Sc3RhIn3Sn2 (P-62m)

The starting structure is a calculated one from the Alexandria database (agm002354803).

How was it computed?
The geometry is from r2SCAN (our DFT code, 500 eV cutoff) under symmetry constraints. Single-point runs followed with the hybrid HSE06 (our DFT code). Values from PBEsol (our DFT code) and the machine-learned potential PET-OMAD-S follow a separate relaxation.

Computing times, on virtual CPUs of a shared AMD EPYC server
Method | k-points | One run
r2SCAN (our DFT code) | 5×5×8 | 56 s on 1 CPU
r2SCAN (VASP) | 5×5×8 | not given
PBEsol (our DFT code) | 5×5×8 | 32 s on 1 CPU
TM (VASP) | 5×5×8 | not given
r2SCAN+SOC (our DFT code) | 5×5×8 | 74 s on 2 CPUs
HSE06 (our DFT code) | 5×5×8 | 98 s on 6 CPUs
HISS (our DFT code) | 5×5×8 | 1.8 min on 6 CPUs
PET-OMAD-S | n/a | under 1 s on 1 CPU
PBEsol+DMFT (w2dynamics) | 8×6×6 | not given
One run is the wall time to compute the 9-atom cell from scratch, at fixed geometry with those k-points, plus any analysis of its bands, orbitals and charges, which differs between methods. DMFT's k-points and times are for primitive cells, which can have fewer atoms, and one run covers its bands and all the iterations of its loop.

HSE06 tends to make a metal's bands too wide and its moments too large, so a GGA is often nearer to measurement. The density of states is a broadened average over interpolated bands, and can be 20% or more from the value at the Fermi level itself.

Where are the atoms?
Hexagonal, P-62m (No. 189), with a = 7.359 Å, c = 4.204 Å
Sc 3f (0, 0.6135, 0)
Rh 1a (0, 0, 0)
In 3g (0, 0.2397, 1/2)
Sn 2d (1/3, 2/3, 1/2)

What does the calculation predict?
Property | r2SCAN | HSE06 | PBEsol | PET-OMAD-S
Formation energy (eV/atom) | −0.615 | n/a | −0.576 | −0.582
Volume per atom (Å³) | 21.91 | n/a | 21.32 | 21.45
Bulk modulus (GPa) | n/a | n/a | 85 | 79
Density of states at E_F (states/eV per atom) | 0.35 | 0.27 | 0.37 | n/a
Shear modulus (GPa) | n/a | n/a | 44 | 31
Debye temperature from elasticity (K) | n/a | n/a | 299 | 252
Highest phonon at Γ (cm⁻¹) | n/a | n/a | 218 | 214

It has no band gap in r2SCAN, and the states at the Fermi level are mainly Sc d. It has none in HSE06 or HISS either. Dynamical mean-field theory (PBEsol+DMFT in w2dynamics; U = 4.5 eV and J = 0.67 eV on Rh d) describes the paramagnet at 600 K. Such results depend on U and J. The paramagnet is a Fermi liquid. It has a mass enhancement of 1.0 and no large unscreened d moment.

What is known of its stability?
At 0 K, PBEsol finds no imaginary vibration at the zone centre.